Relaxed structures: Cs2TeBr6

In Cs2TeBr6, one Br atom in 24 was replaced by S, Se or I. All runs used one cell of 36 atoms, in which the atoms and the lattice relaxed.

Cs2TeBr6 (Fm-3m), relaxed in optPBE-vdW (VASP):
{"group": "Fm-3m", "cell": {"a": 11.096}, "sites": [["Br", "24e", 0, 0, 0.2486], ["Cs", "8c", 0.25, 0.25, 0.25], ["Te", "4a", 0, 0, 0]]}

Cs2TeBr6 (Fm-3m), relaxed in PBEsol+D3 (SIESTA):
{"group": "Fm-3m", "cell": {"a": 10.758}, "sites": [["Br", "24e", 0, 0, 0.254], ["Cs", "8c", 0.25, 0.25, 0.25], ["Te", "4a", 0, 0, 0]]}

S substituting for Br in Cs2TeBr6 (Fm-3m), 1 in 24, relaxed in r2SCAN (our DFT code):
{"group": "P4mm", "cell": {"a": 10.996, "c": 11.071}, "sites": [["Br", "1a", 0, 0, 0.2458], ["Br", "1a", 0, 0, 0.7548], ["Br", "1b", 0.5, 0.5, 0.2451], ["Br", "2c", 0, 0.5, 0.2547], ["Br", "2c", 0, 0.5, 0.746], ["Br", "4e", 0, 0.2473, 0.0004], ["Br", "4e", 0, 0.253, 0.5006], ["Br", "4f", 0.2473, 0.5, 0.5007], ["Br", "4f", 0.253, 0.5, 0.9999], ["Cs", "4d", 0.2523, 0.2523, 0.7508], ["Cs", "4d", 0.2538, 0.2538, 0.2496], ["S", "1b", 0.5, 0.5, 0.7686], ["Te", "1a", 0, 0, 0.0006], ["Te", "1b", 0.5, 0.5, 0.9745], ["Te", "2c", 0, 0.5, 0.5008]]}

S substituting for Br in Cs2TeBr6 (Fm-3m), 1 in 24, relaxed in PBEsol (our DFT code):
{"group": "P4mm", "cell": {"a": 10.794, "c": 10.865}, "sites": [["Br", "1a", 0, 0, 0.2489], ["Br", "1a", 0, 0, 0.7515], ["Br", "1b", 0.5, 0.5, 0.2466], ["Br", "2c", 0, 0.5, 0.2512], ["Br", "2c", 0, 0.5, 0.7489], ["Br", "4e", 0, 0.2499, 0.5004], ["Br", "4e", 0, 0.2505, 0.0002], ["Br", "4f", 0.2497, 0.5, 0.0013], ["Br", "4f", 0.2506, 0.5, 0.4999], ["Cs", "4d", 0.2533, 0.2533, 0.2497], ["Cs", "4d", 0.2537, 0.2537, 0.751], ["S", "1b", 0.5, 0.5, 0.765], ["Te", "1a", 0, 0, 0.0002], ["Te", "1b", 0.5, 0.5, 0.9764], ["Te", "2c", 0, 0.5, 0.5004]]}

S substituting for Br in Cs2TeBr6 (Fm-3m), 1 in 24, relaxed in optPBE-vdW (VASP):
{"group": "P4mm", "cell": {"a": 11.037, "c": 11.084}, "sites": [["Br", "1a", 0, 0, 0.2489], ["Br", "1a", 0, 0, 0.7521], ["Br", "1b", 0.5, 0.5, 0.2485], ["Br", "2c", 0, 0.5, 0.2519], ["Br", "2c", 0, 0.5, 0.7488], ["Br", "4e", 0, 0.2495, 0.0005], ["Br", "4e", 0, 0.2508, 0.5004], ["Br", "4f", 0.2498, 0.5, 0.501], ["Br", "4f", 0.2499, 0.5, 0.9998], ["Cs", "4d", 0.2522, 0.2522, 0.7509], ["Cs", "4d", 0.2535, 0.2535, 0.2494], ["S", "1b", 0.5, 0.5, 0.7649], ["Te", "1a", 0, 0, 0.0008], ["Te", "1b", 0.5, 0.5, 0.9734], ["Te", "2c", 0, 0.5, 0.5008]]}

S substituting for Br in Cs2TeBr6 (Fm-3m), 1 in 24, relaxed in HSE06 (our DFT code):
{"group": "P4mm", "cell": {"a": 11.136, "c": 11.272}, "sites": [["Br", "1a", 0, 0, 0.2402], ["Br", "1a", 0, 0, 0.7603], ["Br", "1b", 0.5, 0.5, 0.2374], ["Br", "2c", 0, 0.5, 0.2599], ["Br", "2c", 0, 0.5, 0.7405], ["Br", "4e", 0, 0.243, 0.0003], ["Br", "4e", 0, 0.2574, 0.5005], ["Br", "4f", 0.243, 0.5, 0.5004], ["Br", "4f", 0.2592, 0.5, 0.0003], ["Cs", "4d", 0.253, 0.253, 0.2508], ["Cs", "4d", 0.253, 0.253, 0.7496], ["S", "1b", 0.5, 0.5, 0.7751], ["Te", "1a", 0, 0, 0.0003], ["Te", "1b", 0.5, 0.5, 0.9774], ["Te", "2c", 0, 0.5, 0.5005]]}

S substituting for Br in Cs2TeBr6 (Fm-3m), 1 in 24, relaxed in PBEsol+D3 (SIESTA):
{"group": "P4mm", "cell": {"a": 10.703, "c": 10.731}, "sites": [["Br", "1a", 0, 0, 0.2542], ["Br", "1a", 0, 0, 0.746], ["Br", "1b", 0.5, 0.5, 0.2517], ["Br", "2c", 0, 0.5, 0.2461], ["Br", "2c", 0, 0.5, 0.7543], ["Br", "4e", 0, 0.2454, 0.5004], ["Br", "4e", 0, 0.2548, 0.0001], ["Br", "4f", 0.2447, 0.5, 0.002], ["Br", "4f", 0.2552, 0.5, 0.5004], ["Cs", "4d", 0.2526, 0.2526, 0.7505], ["Cs", "4d", 0.2528, 0.2528, 0.2493], ["S", "1b", 0.5, 0.5, 0.7586], ["Te", "1a", 0, 0, 0.0002], ["Te", "1b", 0.5, 0.5, 0.9768], ["Te", "2c", 0, 0.5, 0.5007]]}

Se substituting for Br in Cs2TeBr6 (Fm-3m), 1 in 24, spin-polarized, relaxed in r2SCAN (our DFT code):
{"group": "P4mm", "cell": {"a": 11.033, "c": 11.075}, "sites": [["Br", "1a", 0, 0, 0.2465], ["Br", "1a", 0, 0, 0.7549], ["Br", "1b", 0.5, 0.5, 0.241], ["Br", "2c", 0, 0.5, 0.254], ["Br", "2c", 0, 0.5, 0.7458], ["Br", "4e", 0, 0.2469, 0.0009], ["Br", "4e", 0, 0.2534, 0.4999], ["Br", "4f", 0.247, 0.5, 0.5002], ["Br", "4f", 0.2546, 0.5, 0.0022], ["Cs", "4d", 0.2501, 0.2501, 0.751], ["Cs", "4d", 0.2519, 0.2519, 0.251], ["Se", "1b", 0.5, 0.5, 0.758], ["Te", "1a", 0, 0, 0.0011], ["Te", "1b", 0.5, 0.5, 0.9776], ["Te", "2c", 0, 0.5, 0.5001]]}

Se substituting for Br in Cs2TeBr6 (Fm-3m), 1 in 24, spin-polarized, relaxed in PBEsol (our DFT code):
{"group": "P4mm", "cell": {"a": 10.855, "c": 10.818}, "sites": [["Br", "1a", 0, 0, 0.2515], ["Br", "1a", 0, 0, 0.7514], ["Br", "1b", 0.5, 0.5, 0.2524], ["Br", "2c", 0, 0.5, 0.2505], ["Br", "2c", 0, 0.5, 0.7505], ["Br", "4e", 0, 0.2494, 0.0019], ["Br", "4e", 0, 0.2509, 0.5], ["Br", "4f", 0.2496, 0.5, 0.5029], ["Br", "4f", 0.2503, 0.5, 0.9961], ["Cs", "4d", 0.2484, 0.2484, 0.7509], ["Cs", "4d", 0.2543, 0.2543, 0.2495], ["Se", "1b", 0.5, 0.5, 0.7496], ["Te", "1a", 0, 0, 0.0026], ["Te", "1b", 0.5, 0.5, 0.9826], ["Te", "2c", 0, 0.5, 0.5012]]}

Se substituting for Br in Cs2TeBr6 (Fm-3m), 1 in 24, spin-polarized, relaxed in optPBE-vdW (VASP):
{"group": "P4mm", "cell": {"a": 11.126, "c": 11.023}, "sites": [["Br", "1a", 0, 0, 0.2524], ["Br", "1a", 0, 0, 0.7521], ["Br", "1b", 0.5, 0.5, 0.2563], ["Br", "2c", 0, 0.5, 0.251], ["Br", "2c", 0, 0.5, 0.7509], ["Br", "4e", 0, 0.248, 0.0034], ["Br", "4e", 0, 0.2521, 0.4995], ["Br", "4f", 0.2483, 0.5, 0.5061], ["Br", "4f", 0.2511, 0.5, 0.9897], ["Cs", "4d", 0.2445, 0.2445, 0.7503], ["Cs", "4d", 0.2556, 0.2556, 0.2491], ["Se", "1b", 0.5, 0.5, 0.7469], ["Te", "1a", 0, 0, 0.0046], ["Te", "1b", 0.5, 0.5, 0.9872], ["Te", "2c", 0, 0.5, 0.502]]}

Se substituting for Br in Cs2TeBr6 (Fm-3m), 1 in 24, spin-polarized, relaxed in HSE06 (our DFT code):
{"group": "P4mm", "cell": {"a": 11.181, "c": 11.256}, "sites": [["Br", "1a", 0, 0, 0.2411], ["Br", "1a", 0, 0, 0.7601], ["Br", "1b", 0.5, 0.5, 0.2358], ["Br", "2c", 0, 0.5, 0.2593], ["Br", "2c", 0, 0.5, 0.7405], ["Br", "4e", 0, 0.2422, 0.0007], ["Br", "4e", 0, 0.2581, 0.5002], ["Br", "4f", 0.2422, 0.5, 0.4999], ["Br", "4f", 0.2603, 0.5, 0.0026], ["Cs", "4d", 0.2511, 0.2511, 0.251], ["Cs", "4d", 0.2511, 0.2511, 0.7502], ["Se", "1b", 0.5, 0.5, 0.7641], ["Te", "1a", 0, 0, 0.0006], ["Te", "1b", 0.5, 0.5, 0.9809], ["Te", "2c", 0, 0.5, 0.5001]]}

Se substituting for Br in Cs2TeBr6 (Fm-3m), 1 in 24, spin-polarized, relaxed in PBEsol+D3 (SIESTA):
{"group": "P4mm", "cell": {"a": 10.785, "c": 10.662}, "sites": [["Br", "1a", 0, 0, 0.258], ["Br", "1a", 0, 0, 0.746], ["Br", "1b", 0.5, 0.5, 0.2592], ["Br", "2c", 0, 0.5, 0.2446], ["Br", "2c", 0, 0.5, 0.7563], ["Br", "4e", 0, 0.2468, 0.499], ["Br", "4e", 0, 0.2533, 0.0027], ["Br", "4f", 0.2458, 0.5, 0.9928], ["Br", "4f", 0.2539, 0.5, 0.5057], ["Cs", "4d", 0.2459, 0.2459, 0.751], ["Cs", "4d", 0.2544, 0.2544, 0.2494], ["Se", "1b", 0.5, 0.5, 0.7386], ["Te", "1a", 0, 0, 0.0036], ["Te", "1b", 0.5, 0.5, 0.9876], ["Te", "2c", 0, 0.5, 0.5013]]}

I substituting for Br in Cs2TeBr6 (Fm-3m), 1 in 24, relaxed in r2SCAN (our DFT code):
{"group": "P4mm", "cell": {"a": 11.114, "c": 11.107}, "sites": [["Br", "1a", 0, 0, 0.2456], ["Br", "1a", 0, 0, 0.7548], ["Br", "1b", 0.5, 0.5, 0.2506], ["Br", "2c", 0, 0.5, 0.2537], ["Br", "2c", 0, 0.5, 0.7445], ["Br", "4e", 0, 0.2451, 0.0009], ["Br", "4e", 0, 0.2546, 0.4989], ["Br", "4f", 0.2446, 0.5, 0.4976], ["Br", "4f", 0.2546, 0.5, 0.0037], ["Cs", "4d", 0.2458, 0.2458, 0.7506], ["Cs", "4d", 0.2509, 0.2509, 0.2505], ["I", "1b", 0.5, 0.5, 0.7412], ["Te", "1a", 0, 0, 0.0014], ["Te", "1b", 0.5, 0.5, 0.0038], ["Te", "2c", 0, 0.5, 0.4985]]}

I substituting for Br in Cs2TeBr6 (Fm-3m), 1 in 24, relaxed in optPBE-vdW (VASP):
{"group": "P4mm", "cell": {"a": 11.139, "c": 11.136}, "sites": [["Br", "1a", 0, 0, 0.2485], ["Br", "1a", 0, 0, 0.7525], ["Br", "1b", 0.5, 0.5, 0.2532], ["Br", "2c", 0, 0.5, 0.2513], ["Br", "2c", 0, 0.5, 0.7473], ["Br", "4e", 0, 0.2478, 0.0011], ["Br", "4e", 0, 0.252, 0.499], ["Br", "4f", 0.2471, 0.5, 0.4977], ["Br", "4f", 0.2519, 0.5, 0.0028], ["Cs", "4d", 0.246, 0.246, 0.7508], ["Cs", "4d", 0.2506, 0.2506, 0.2504], ["I", "1b", 0.5, 0.5, 0.7394], ["Te", "1a", 0, 0, 0.0016], ["Te", "1b", 0.5, 0.5, 0.0035], ["Te", "2c", 0, 0.5, 0.4987]]}

I substituting for Br in Cs2TeBr6 (Fm-3m), 1 in 24, relaxed in HSE06 (our DFT code):
{"group": "P4mm", "cell": {"a": 11.272, "c": 11.258}, "sites": [["Br", "1a", 0, 0, 0.2409], ["Br", "1a", 0, 0, 0.7596], ["Br", "1b", 0.5, 0.5, 0.2452], ["Br", "2c", 0, 0.5, 0.2585], ["Br", "2c", 0, 0.5, 0.7397], ["Br", "4e", 0, 0.2403, 0.001], ["Br", "4e", 0, 0.2596, 0.4989], ["Br", "4f", 0.2399, 0.5, 0.4978], ["Br", "4f", 0.2596, 0.5, 0.004], ["Cs", "4d", 0.246, 0.246, 0.7503], ["Cs", "4d", 0.251, 0.251, 0.2505], ["I", "1b", 0.5, 0.5, 0.7453], ["Te", "1a", 0, 0, 0.0015], ["Te", "1b", 0.5, 0.5, 0.0037], ["Te", "2c", 0, 0.5, 0.4986]]}

I substituting for Br in Cs2TeBr6 (Fm-3m), 1 in 24, relaxed in PBEsol+D3 (SIESTA):
{"group": "P4mm", "cell": {"a": 10.795, "c": 10.793}, "sites": [["Br", "1a", 0, 0, 0.2537], ["Br", "1a", 0, 0, 0.7469], ["Br", "1b", 0.5, 0.5, 0.2585], ["Br", "2c", 0, 0.5, 0.2462], ["Br", "2c", 0, 0.5, 0.753], ["Br", "4e", 0, 0.2466, 0.4996], ["Br", "4e", 0, 0.2533, 0.0005], ["Br", "4f", 0.2465, 0.5, 0.0025], ["Br", "4f", 0.2525, 0.5, 0.4976], ["Cs", "4d", 0.2467, 0.2467, 0.7506], ["Cs", "4d", 0.2502, 0.2502, 0.2502], ["I", "1b", 0.5, 0.5, 0.7347], ["Te", "1a", 0, 0, 0.001], ["Te", "1b", 0.5, 0.5, 0.004], ["Te", "2c", 0, 0.5, 0.4992]]}
